Relaxed structures: Ta3NbS8

Biaxial strain was applied to Ta3NbS8 in the (010) plane. Positive strain is tensile. Indices refer to the conventional cell of the ordered crystal (Pmm2). On the hexagonal axes of the simpler crystal in which Nb and Ta aren't told apart, (010) is of the type {0001}. The atoms and the rest of the lattice relaxed, so that the only stress is the imposed one.

Ta3NbS8 (Pmm2), -1% biaxial strain in the (010) plane, relaxed in PBE+D3(BJ) (GPAW):
{"group": "Pmm2", "cell": {"a": 3.265, "b": 11.696, "c": 5.665}, "sites": [["Nb", "1c", 0.5, 0, 0.5043], ["S", "2g", 0, 0.1358, 0.6659], ["S", "2g", 0, 0.3652, 0.3336], ["S", "2h", 0.5, 0.1336, 0.1667], ["S", "2h", 0.5, 0.3648, 0.8339], ["Ta", "1a", 0, 0, 0.995], ["Ta", "1b", 0, 0.5, 0.9992], ["Ta", "1d", 0.5, 0.5, 0.5011]]}

Ta3NbS8 (Pmm2), -0.5% biaxial strain in the (010) plane, relaxed in PBE+D3(BJ) (GPAW):
{"group": "Pmm2", "cell": {"a": 3.282, "b": 11.682, "c": 5.693}, "sites": [["Nb", "1c", 0.5, 0, 0.5042], ["S", "2g", 0, 0.1355, 0.6657], ["S", "2g", 0, 0.3659, 0.3335], ["S", "2h", 0.5, 0.1333, 0.1665], ["S", "2h", 0.5, 0.3649, 0.8345], ["Ta", "1a", 0, 0, 0.9946], ["Ta", "1b", 0, 0.5, 0.9983], ["Ta", "1d", 0.5, 0.5, 0.5025]]}

Ta3NbS8 (Pmm2), +0.5% biaxial strain in the (010) plane, relaxed in PBE+D3(BJ) (GPAW):
{"group": "Pmm2", "cell": {"a": 3.315, "b": 11.633, "c": 5.751}, "sites": [["Nb", "1c", 0.5, 0, 0.5048], ["S", "2g", 0, 0.1352, 0.6656], ["S", "2g", 0, 0.3664, 0.3334], ["S", "2h", 0.5, 0.1327, 0.1665], ["S", "2h", 0.5, 0.3651, 0.8347], ["Ta", "1a", 0, 0, 0.9939], ["Ta", "1b", 0, 0.5, 0.9976], ["Ta", "1d", 0.5, 0.5, 0.5032]]}

Ta3NbS8 (Pmm2), +1% biaxial strain in the (010) plane, relaxed in PBE+D3(BJ) (GPAW):
{"group": "Pmm2", "cell": {"a": 3.331, "b": 11.61, "c": 5.779}, "sites": [["Nb", "1c", 0.5, 0, 0.5052], ["S", "2g", 0, 0.1351, 0.6657], ["S", "2g", 0, 0.3667, 0.3333], ["S", "2h", 0.5, 0.1325, 0.1665], ["S", "2h", 0.5, 0.3653, 0.8348], ["Ta", "1a", 0, 0, 0.9936], ["Ta", "1b", 0, 0.5, 0.9973], ["Ta", "1d", 0.5, 0.5, 0.5035]]}

Ta3NbS8 (Pmm2), +1% biaxial strain in the (010) plane, other dimensions held, relaxed in PBE+D3(BJ) (GPAW):
{"group": "Pmm2", "cell": {"a": 3.331, "b": 11.657, "c": 5.779}, "sites": [["Nb", "1c", 0.5, 0, 0.5051], ["S", "2g", 0, 0.1346, 0.6657], ["S", "2g", 0, 0.3672, 0.3333], ["S", "2h", 0.5, 0.132, 0.1665], ["S", "2h", 0.5, 0.3657, 0.8348], ["Ta", "1a", 0, 0, 0.9936], ["Ta", "1b", 0, 0.5, 0.9974], ["Ta", "1d", 0.5, 0.5, 0.5035]]}
